Tetragonal WAu6Sn from first principles

This crystal was derived from WRh6Sn (P4/mmm) by replacing Rh by Au.

The geometry is from r2SCAN (our DFT code, 500 eV cutoff) under symmetry constraints. Single-point runs followed with the hybrid HSE06 (our DFT code). Values from PBEsol (our DFT code) follow a separate relaxation.

Computing times, on virtual CPUs of a shared AMD EPYC server
Method | k-points | One run
r2SCAN (our DFT code) | 10×10×5 | 91 s on 1 CPU
r2SCAN (GPAW) | 10×10×5 | not given
PBEsol (our DFT code) | 10×10×5 | 52 s on 1 CPU
LAK (VASP) | 10×10×5 | not given
rMGGAC (VASP) | 10×10×5 | not given
HSE06 (our DFT code) | 8×8×4 | 2.2 min on 8 CPUs
One run is the wall time to compute the 8-atom cell from scratch, at fixed geometry with those k-points, plus any analysis of its bands, orbitals and charges, which differs between methods.

A machine-learned potential finds that this structure, once disturbed, distorts and gains at least 29 meV per atom. HSE06 tends to make a metal's bands too wide and its moments too large, so a GGA is often nearer to measurement. The density of states is a broadened average over interpolated bands, and can be 20% or more from the value at the Fermi level itself.

The crystal is tetragonal (P4/mmm). Its primitive cell in JSON:
{"lattice_angstrom": [[4.3741, 0.0, 0.0], [0.0, 4.3741, 0.0], [0.0, 0.0, 7.53]], "species": ["Au", "Au", "Au", "Au", "Au", "Au", "Sn", "W"], "fractional": [[0.5, 0.5, 0.0], [0.5, 0.5, 0.5], [0.0, 0.5, 0.2378], [0.0, 0.5, 0.7622], [0.5, 0.0, 0.2378], [0.5, 0.0, 0.7622], [0.0, 0.0, 0.5], [0.0, 0.0, 0.0]]}

Formation energy (eV/atom): r2SCAN gives 0.346, PBEsol gives 0.274
Volume per atom (Å³): r2SCAN gives 18.01, PBEsol gives 17.59
Bulk modulus (GPa): PBEsol gives 156
Density of states at E_F (states/eV per atom): r2SCAN gives 0.57, HSE06 gives 0.35, PBEsol gives 0.77

It has no band gap in r2SCAN, and the states at the Fermi level are mainly W d and Au d. It has none in HSE06 either.

At 0 K, PBEsol finds no imaginary vibration at the zone centre, though the machine-learned potential PET-OMat-S finds a vibration that is very soft or unstable. In r2SCAN it is unstable against its elements.